Relaxed structures: SrNiCu2Ga4

In SrNiCu2Ga4, one Ni atom in 4 was replaced by Co, Zn or Pd. All runs used one cell of 32 atoms, in which the atoms and the lattice relaxed.

SrNiCu2Ga4 (R-3m), relaxed in PBEsol (our DFT code):
{"group": "R-3m", "cell": {"a": 4.101, "c": 27.73}, "sites": [["Cu", "6c", 0, 0, 0.2279], ["Ga", "6c", 0, 0, 0.1336], ["Ga", "6c", 0, 0, 0.4094], ["Ni", "3b", 0, 0, 0.5], ["Sr", "3a", 0, 0, 0]]}

SrNiCu2Ga4 (R-3m), relaxed in SG4 (VASP):
{"group": "R-3m", "cell": {"a": 4.109, "c": 27.756}, "sites": [["Cu", "6c", 0, 0, 0.228], ["Ga", "6c", 0, 0, 0.1336], ["Ga", "6c", 0, 0, 0.4096], ["Ni", "3b", 0, 0, 0.5], ["Sr", "3a", 0, 0, 0]]}

SrNiCu2Ga4 (R-3m), relaxed in r2SCAN+rVV10 (our DFT code):
{"group": "R-3m", "cell": {"a": 4.1, "c": 27.872}, "sites": [["Cu", "6c", 0, 0, 0.2273], ["Ga", "6c", 0, 0, 0.1336], ["Ga", "6c", 0, 0, 0.4102], ["Ni", "3b", 0, 0, 0.5], ["Sr", "3a", 0, 0, 0]]}

SrNiCu2Ga4 (R-3m), relaxed in HSE06 (our DFT code):
{"group": "R-3m", "cell": {"a": 4.15, "c": 28.191}, "sites": [["Cu", "6c", 0, 0, 0.2278], ["Ga", "6c", 0, 0, 0.134], ["Ga", "6c", 0, 0, 0.4108], ["Ni", "3b", 0, 0, 0.5], ["Sr", "3a", 0, 0, 0]]}

Co substituting for Ni in SrNiCu2Ga4 (R-3m), 1 in 4, relaxed in r2SCAN (our DFT code):
{"group": "R-3m", "cell": {"a": 8.225, "c": 28.055}, "sites": [["Co", "3a", 0, 0, 0], ["Cu", "6c", 0, 0, 0.2754], ["Cu", "18h", 0.0007, 0.5003, 0.7278], ["Ga", "6c", 0, 0, 0.0895], ["Ga", "6c", 0, 0, 0.3669], ["Ga", "18h", 0.0018, 0.5009, 0.9105], ["Ga", "18h", 0.003, 0.5015, 0.6349], ["Ni", "9e", 0, 0.5, 0], ["Sr", "3b", 0, 0, 0.5], ["Sr", "9d", 0, 0.5, 0.5]]}

Co substituting for Ni in SrNiCu2Ga4 (R-3m), 1 in 4, relaxed in PBEsol (our DFT code):
{"group": "R-3m", "cell": {"a": 8.193, "c": 27.764}, "sites": [["Co", "3b", 0, 0, 0.5], ["Cu", "6c", 0, 0, 0.2255], ["Cu", "18h", 0.0006, 0.5003, 0.2285], ["Ga", "6c", 0, 0, 0.1331], ["Ga", "6c", 0, 0, 0.4095], ["Ga", "18h", 0.0018, 0.5009, 0.4095], ["Ga", "18h", 0.0028, 0.5014, 0.1347], ["Ni", "9d", 0, 0.5, 0.5], ["Sr", "3a", 0, 0, 0], ["Sr", "9e", 0, 0.5, 0]]}

Co substituting for Ni in SrNiCu2Ga4 (R-3m), 1 in 4, relaxed in SG4 (VASP):
{"group": "R-3m", "cell": {"a": 8.209, "c": 27.781}, "sites": [["Co", "3a", 0, 0, 0], ["Cu", "6c", 0, 0, 0.2745], ["Cu", "18h", 0.0005, 0.5003, 0.7286], ["Ga", "6c", 0, 0, 0.0903], ["Ga", "6c", 0, 0, 0.367], ["Ga", "18h", 0.0019, 0.501, 0.9097], ["Ga", "18h", 0.0029, 0.5014, 0.6347], ["Ni", "9e", 0, 0.5, 0], ["Sr", "3b", 0, 0, 0.5], ["Sr", "9d", 0, 0.5, 0.5]]}

Co substituting for Ni in SrNiCu2Ga4 (R-3m), 1 in 4, relaxed in r2SCAN+rVV10 (our DFT code):
{"group": "R-3m", "cell": {"a": 8.192, "c": 27.897}, "sites": [["Co", "3a", 0, 0, 0], ["Cu", "6c", 0, 0, 0.2749], ["Cu", "18h", 0.0006, 0.5003, 0.7279], ["Ga", "6c", 0, 0, 0.0897], ["Ga", "6c", 0, 0, 0.3668], ["Ga", "18h", 0.0016, 0.5008, 0.9102], ["Ga", "18h", 0.0027, 0.5014, 0.6347], ["Ni", "9e", 0, 0.5, 0], ["Sr", "3b", 0, 0, 0.5], ["Sr", "9d", 0, 0.5, 0.5]]}

Co substituting for Ni in SrNiCu2Ga4 (R-3m), 1 in 4, relaxed in HSE06 (our DFT code):
{"group": "R-3m", "cell": {"a": 8.288, "c": 28.21}, "sites": [["Co", "3b", 0, 0, 0.5], ["Cu", "6c", 0, 0, 0.2239], ["Cu", "18h", 0.0001, 0.5001, 0.2294], ["Ga", "6c", 0, 0, 0.1329], ["Ga", "6c", 0, 0, 0.411], ["Ga", "18h", 0.0032, 0.5016, 0.4109], ["Ga", "18h", 0.0051, 0.5026, 0.1357], ["Ni", "9d", 0, 0.5, 0.5], ["Sr", "3a", 0, 0, 0], ["Sr", "9e", 0, 0.5, 0]]}

Zn substituting for Ni in SrNiCu2Ga4 (R-3m), 1 in 4, relaxed in r2SCAN (our DFT code):
{"group": "R-3m", "cell": {"a": 8.241, "c": 28.441}, "sites": [["Cu", "6c", 0, 0, 0.2472], ["Cu", "18h", 0.0014, 0.5007, 0.22], ["Ga", "6c", 0, 0, 0.1374], ["Ga", "6c", 0, 0, 0.4099], ["Ga", "18h", 0.0125, 0.5063, 0.5899], ["Ga", "18h", 0.0241, 0.5121, 0.8727], ["Ni", "9d", 0, 0.5, 0.5], ["Sr", "3a", 0, 0, 0], ["Sr", "9e", 0, 0.5, 0], ["Zn", "3b", 0, 0, 0.5]]}

Zn substituting for Ni in SrNiCu2Ga4 (R-3m), 1 in 4, relaxed in PBEsol (our DFT code):
{"group": "R-3m", "cell": {"a": 8.201, "c": 28.208}, "sites": [["Cu", "6c", 0, 0, 0.2495], ["Cu", "18h", 0.002, 0.501, 0.2205], ["Ga", "6c", 0, 0, 0.1374], ["Ga", "6c", 0, 0, 0.4091], ["Ga", "18h", 0.0141, 0.5071, 0.5907], ["Ga", "18h", 0.0257, 0.5129, 0.8726], ["Ni", "9d", 0, 0.5, 0.5], ["Sr", "3a", 0, 0, 0], ["Sr", "9e", 0, 0.5, 0], ["Zn", "3b", 0, 0, 0.5]]}

Zn substituting for Ni in SrNiCu2Ga4 (R-3m), 1 in 4, relaxed in SG4 (VASP):
{"group": "R-3m", "cell": {"a": 8.218, "c": 28.209}, "sites": [["Cu", "6c", 0, 0, 0.2513], ["Cu", "18h", 0.0018, 0.5009, 0.7208], ["Ga", "6c", 0, 0, 0.0909], ["Ga", "6c", 0, 0, 0.3623], ["Ga", "18h", 0.014, 0.507, 0.0905], ["Ga", "18h", 0.0248, 0.5124, 0.3725], ["Ni", "9e", 0, 0.5, 0], ["Sr", "3b", 0, 0, 0.5], ["Sr", "9d", 0, 0.5, 0.5], ["Zn", "3a", 0, 0, 0]]}

Zn substituting for Ni in SrNiCu2Ga4 (R-3m), 1 in 4, relaxed in r2SCAN+rVV10 (our DFT code):
{"group": "R-3m", "cell": {"a": 8.21, "c": 28.257}, "sites": [["Cu", "6c", 0, 0, 0.2467], ["Cu", "18h", 0.0014, 0.5007, 0.2205], ["Ga", "6c", 0, 0, 0.1373], ["Ga", "6c", 0, 0, 0.4096], ["Ga", "18h", 0.0123, 0.5062, 0.5901], ["Ga", "18h", 0.0234, 0.5117, 0.8725], ["Ni", "9d", 0, 0.5, 0.5], ["Sr", "3a", 0, 0, 0], ["Sr", "9e", 0, 0.5, 0], ["Zn", "3b", 0, 0, 0.5]]}

Zn substituting for Ni in SrNiCu2Ga4 (R-3m), 1 in 4, relaxed in HSE06 (our DFT code):
{"group": "R-3m", "cell": {"a": 8.305, "c": 28.685}, "sites": [["Cu", "6c", 0, 0, 0.2502], ["Cu", "18h", 0.0027, 0.5014, 0.2197], ["Ga", "6c", 0, 0, 0.1381], ["Ga", "6c", 0, 0, 0.4099], ["Ga", "18h", 0.0145, 0.5072, 0.5895], ["Ga", "18h", 0.0279, 0.514, 0.873], ["Ni", "9d", 0, 0.5, 0.5], ["Sr", "3a", 0, 0, 0], ["Sr", "9e", 0, 0.5, 0], ["Zn", "3b", 0, 0, 0.5]]}

Pd substituting for Ni in SrNiCu2Ga4 (R-3m), 1 in 4, relaxed in r2SCAN (our DFT code):
{"group": "R-3m", "cell": {"a": 8.265, "c": 28.181}, "sites": [["Cu", "6c", 0, 0, 0.2363], ["Cu", "18h", 0.001, 0.5005, 0.7754], ["Ga", "6c", 0, 0, 0.1375], ["Ga", "6c", 0, 0, 0.4083], ["Ga", "18h", 0.0056, 0.5028, 0.5895], ["Ga", "18h", 0.0119, 0.5059, 0.8693], ["Ni", "9d", 0, 0.5, 0.5], ["Pd", "3b", 0, 0, 0.5], ["Sr", "3a", 0, 0, 0], ["Sr", "9e", 0, 0.5, 0]]}

Pd substituting for Ni in SrNiCu2Ga4 (R-3m), 1 in 4, relaxed in PBEsol (our DFT code):
{"group": "R-3m", "cell": {"a": 8.229, "c": 27.904}, "sites": [["Cu", "6c", 0, 0, 0.2377], ["Cu", "18h", 0.0007, 0.5003, 0.7748], ["Ga", "6c", 0, 0, 0.1373], ["Ga", "6c", 0, 0, 0.4073], ["Ga", "18h", 0.0066, 0.5033, 0.5905], ["Ga", "18h", 0.0123, 0.5061, 0.8692], ["Ni", "9d", 0, 0.5, 0.5], ["Pd", "3b", 0, 0, 0.5], ["Sr", "3a", 0, 0, 0], ["Sr", "9e", 0, 0.5, 0]]}

Pd substituting for Ni in SrNiCu2Ga4 (R-3m), 1 in 4, relaxed in SG4 (VASP):
{"group": "R-3m", "cell": {"a": 8.246, "c": 27.916}, "sites": [["Cu", "6c", 0, 0, 0.2367], ["Cu", "18h", 0.0005, 0.5002, 0.7745], ["Ga", "6c", 0, 0, 0.1371], ["Ga", "6c", 0, 0, 0.4075], ["Ga", "18h", 0.0062, 0.5031, 0.5903], ["Ga", "18h", 0.0115, 0.5058, 0.869], ["Ni", "9d", 0, 0.5, 0.5], ["Pd", "3b", 0, 0, 0.5], ["Sr", "3a", 0, 0, 0], ["Sr", "9e", 0, 0.5, 0]]}

Pd substituting for Ni in SrNiCu2Ga4 (R-3m), 1 in 4, relaxed in r2SCAN+rVV10 (our DFT code):
{"group": "R-3m", "cell": {"a": 8.233, "c": 28.017}, "sites": [["Cu", "6c", 0, 0, 0.2359], ["Cu", "18h", 0.0008, 0.5004, 0.7749], ["Ga", "6c", 0, 0, 0.1372], ["Ga", "6c", 0, 0, 0.4079], ["Ga", "18h", 0.0055, 0.5028, 0.5898], ["Ga", "18h", 0.0115, 0.5058, 0.8691], ["Ni", "9d", 0, 0.5, 0.5], ["Pd", "3b", 0, 0, 0.5], ["Sr", "3a", 0, 0, 0], ["Sr", "9e", 0, 0.5, 0]]}

Pd substituting for Ni in SrNiCu2Ga4 (R-3m), 1 in 4, relaxed in HSE06 (our DFT code):
{"group": "R-3m", "cell": {"a": 8.334, "c": 28.331}, "sites": [["Cu", "6c", 0, 0, 0.238], ["Cu", "18h", 0.0003, 0.5001, 0.775], ["Ga", "6c", 0, 0, 0.1382], ["Ga", "6c", 0, 0, 0.4086], ["Ga", "18h", 0.0062, 0.5031, 0.5891], ["Ga", "18h", 0.0128, 0.5064, 0.869], ["Ni", "9d", 0, 0.5, 0.5], ["Pd", "3b", 0, 0, 0.5], ["Sr", "3a", 0, 0, 0], ["Sr", "9e", 0, 0.5, 0]]}
